Computed properties of V3MoS5Se3 (P3m1)

V3MoS5Se3 was built from W3MoS5Se3 (P3m1; itself made from WS2 by substitution) by replacing W by V.

Method
Structure relaxed by r2SCAN+D3(BJ) in our DFT code. Relaxed separately: the hybrid HSE06+D3(BJ) (our DFT code).

Computing times, on virtual CPUs of a shared AMD EPYC server
Method | k-points | One run
r2SCAN+D3(BJ) (our DFT code) | 11×11×1 | 2.1 min on 1 CPU
MS-PBEl (VASP) | 11×11×1 | not given
r2SCAN (VASP) | 11×11×1 | not given
HISS (our DFT code) | 6×6×1 | 5.3 min on 2 CPUs
HSE06+D3(BJ) (our DFT code) | 10×10×1 | 1.7 min on 8 CPUs
PBEsol+DMFT (w2dynamics) | 12×12×2 | not given
One run is the wall time to compute the 12-atom cell from scratch, at fixed geometry with those k-points, plus any analysis of its bands, orbitals and charges, which differs between methods. DMFT's k-points and times are for primitive cells, which can have fewer atoms, and one run covers its bands and all the iterations of its loop.

r2SCAN+D3(BJ) tends to overstate a metal's moments. The formation energy's elemental references include the S8 molecule. HSE06+D3(BJ) (our DFT code): In tests on layered crystals, this functional made a layer's own lattice about 1% too small, and put the layers about 3% too close. HSE06+D3(BJ) tends to make a metal's bands too wide and its moments too large, so a GGA is often nearer to measurement. Bulk V3MoS5Se3 was computed with parallel spins. At its relaxed geometry under rVV10, the lower of two antiparallel starts ends within 15 meV per magnetic atom, so the true order is left open.

Properties
Formation energy (eV/atom): r2SCAN+D3(BJ) gives −0.993, HSE06+D3(BJ) gives −1.010
Spin moment per atom (μB): r2SCAN+D3(BJ) gives 0.24, HSE06+D3(BJ) gives 0.25
Volume per atom (Å³): r2SCAN+D3(BJ) gives 18.58, HSE06+D3(BJ) gives 17.26

It has no band gap in r2SCAN+D3(BJ), and the states at the Fermi level are mainly V d. It has none in HSE06+D3(BJ) either. Dynamical mean-field theory (PBEsol+DMFT in w2dynamics; U = 4.9 eV and J = 0.64 eV on V d; a static U of 3 eV on S p and 3 eV on Se p) describes the paramagnet at 600 K. Such results depend on U and J, and some true Mott insulators stay metals. The paramagnet is a metal whose quasiparticles are damped, so its mass enhancement is rough. It has a mass enhancement of 1.5 and no large unscreened d moment.

Stability
At 0 K, r2SCAN+D3(BJ) finds no imaginary vibration at the zone centre.

Structure
The crystal is trigonal (P3m1). Its primitive cell in POSCAR format:
V3MoS5Se3
1.0
1.6116 0 2.7913
1.6116 0 -2.7913
0 24.7786 0
S Se Mo V
5 3 1 3
Direct
0.3333 0.6667 0.3088
0.6667 0.3333 0.0619
0.6667 0.3333 0.1859
0.3333 0.6667 0.9393
0.6667 0.3333 0.6884
0.3333 0.6667 0.4326
0.3333 0.6667 0.8156
0.6667 0.3333 0.5646
0.3333 0.6667 0.1239
0.6667 0.3333 0.3663
0.3333 0.6667 0.6308
0.6667 0.3333 0.8819